Crystal record: Mg5CdSe4S2 (Cm)

Mg5CdSe4S2 was modelled from CdS (P63mc) by replacing 66.7% of the S by Se in an ordered pattern, then replacing 83.3% of the Cd by Mg in an ordered pattern.

VASP relaxed the cell in r2SCAN, with PBE PAW potentials (Mg, S, Se, Cd), a 450 eV cutoff, Gaussian smearing of 0.02 eV. That geometry also served for the hybrid HSE06@PBE (GPAW).

Computing times, on virtual CPUs of a shared AMD EPYC server
Method | k-points | One run
r2SCAN (VASP) | 4×4×4 | not given
GLLB-SC (GPAW) | 4×4×4 | 5.8 min on 2 CPUs
HSE06@PBE (GPAW) | 2×2×2 | 2.3 min on 2 CPUs
One run is the wall time to compute the 12-atom cell from scratch, at fixed geometry with those k-points, plus any analysis of its bands, orbitals and charges, which differs between methods.

The formation energy's elemental references include the S8 molecule.

The crystal is monoclinic (Cm). Its primitive cell in extended XYZ format, in Å:
12
Lattice="-0.0044 0.0025 6.7446 -0.0025 7.2185 0.0027 -6.2527 -3.6071 0.0027" pbc="T T T"
S -4.135 4.793 5.901
S -6.232 -1.213 2.642
Se -2.128 1.184 5.896
Se -0.006 4.86 5.896
Se -4.171 2.435 2.541
Se -2.111 6.003 2.541
Mg -4.221 -2.374 3.442
Mg -2.032 1.235 3.323
Mg -6.255 1.143 3.326
Mg -4.172 2.491 6.716
Mg -2.16 5.977 6.716
Cd -6.195 -1.235 0.074

Band gap (eV): r2SCAN gives 3.09, HSE06@PBE gives 3.40
Formation energy (eV/atom): r2SCAN gives −1.403
Volume per atom (Å³): r2SCAN gives 25.37
Harmonic-mean electron mass (m_e): r2SCAN gives 0.231

In r2SCAN the gap is direct in this ordered cell; the valence edge is mainly Se p and S p; the conduction edge is mainly Se s, Cd s and Mg s. GLLB-SC in the program GPAW disagrees on the band gap, giving 4.55 eV.

At 0 K, the machine-learned potential MACE-MPA-0 finds no imaginary vibration in a supercell of 24 atoms. Its r2SCAN energy of mixing from Cd3Se2S and Mg3Se2S in the Cmc21 structure is +4 meV/atom.